Relaxed structures: Ti4GaS8

The amount of Br in Ti4GaS8 was varied, by putting it in place of one S atom (3-fold site) in cells of 52 and 13 atoms. In each cell the atoms and the lattice relaxed.

Br substituting for S (3-fold site) in Ti4GaS8 (F-43m), 3.12% Br, relaxed in r2SCAN (VASP):
{"group": "R3m", "cell": {"a": 14.097, "c": 17.299}, "sites": [["Br", "3a", 0, 0, 0.3655], ["Ga", "3a", 0, 0, 0.0008], ["Ga", "9b", 0.1667, 0.3335, 0.3346], ["S", "3a", 0, 0, 0.8684], ["S", "9b", 0.0008, 0.5004, 0.3753], ["S", "9b", 0.0009, 0.5004, 0.8689], ["S", "9b", 0.0837, 0.1674, 0.5415], ["S", "9b", 0.0884, 0.1767, 0.0445], ["S", "9b", 0.1564, 0.0782, 0.7104], ["S", "9b", 0.1687, 0.0843, 0.2073], ["S", "18c", 0.0841, 0.4174, 0.5414], ["S", "18c", 0.0887, 0.4116, 0.0441], ["Ti", "3a", 0, 0, 0.6117], ["Ti", "9b", 0.0015, 0.5008, 0.6129], ["Ti", "9b", 0.0904, 0.1807, 0.7955], ["Ti", "9b", 0.1569, 0.0784, 0.4661], ["Ti", "18c", 0.0903, 0.4073, 0.795]]}

Br substituting for S (3-fold site) in Ti4GaS8 (F-43m), 3.12% Br, relaxed in PBEsol (VASP):
{"group": "R3m", "cell": {"a": 13.907, "c": 17.073}, "sites": [["Br", "3a", 0, 0, 0.3644], ["Ga", "3a", 0, 0, 0.0021], ["Ga", "9b", 0.0013, 0.5006, 0.0008], ["S", "3a", 0, 0, 0.8685], ["S", "9b", 0.0015, 0.5007, 0.8677], ["S", "9b", 0.0016, 0.5008, 0.3725], ["S", "9b", 0.0856, 0.1712, 0.5432], ["S", "9b", 0.089, 0.1781, 0.0453], ["S", "9b", 0.1562, 0.0781, 0.7104], ["S", "9b", 0.1668, 0.0834, 0.2076], ["S", "18c", 0.0865, 0.4158, 0.5421], ["S", "18c", 0.0903, 0.4115, 0.0442], ["Ti", "3a", 0, 0, 0.6123], ["Ti", "9b", 0.003, 0.5015, 0.6113], ["Ti", "9b", 0.0901, 0.1802, 0.7955], ["Ti", "9b", 0.154, 0.077, 0.4674], ["Ti", "18c", 0.0902, 0.4051, 0.795]]}

Br substituting for S (3-fold site) in Ti4GaS8 (F-43m), 12.5% Br, relaxed in r2SCAN (VASP):
{"group": "R3m", "cell": {"a": 7.044, "c": 17.418}, "sites": [["Br", "3a", 0, 0, 0.6358], ["Ga", "3a", 0, 0, 0.9968], ["S", "3a", 0, 0, 0.1294], ["S", "9b", 0.1679, 0.3359, 0.459], ["S", "9b", 0.1783, 0.3566, 0.9557], ["Ti", "3a", 0, 0, 0.39], ["Ti", "9b", 0.1798, 0.3595, 0.2013]]}

Br substituting for S (3-fold site) in Ti4GaS8 (F-43m), 12.5% Br, relaxed in PBEsol (VASP):
{"group": "R3m", "cell": {"a": 6.944, "c": 17.226}, "sites": [["Br", "3a", 0, 0, 0.6367], ["Ga", "3a", 0, 0, 0.9965], ["S", "3a", 0, 0, 0.1298], ["S", "9b", 0.1714, 0.3427, 0.4584], ["S", "9b", 0.1801, 0.3601, 0.9558], ["Ti", "3a", 0, 0, 0.3914], ["Ti", "9b", 0.1808, 0.3616, 0.201]]}
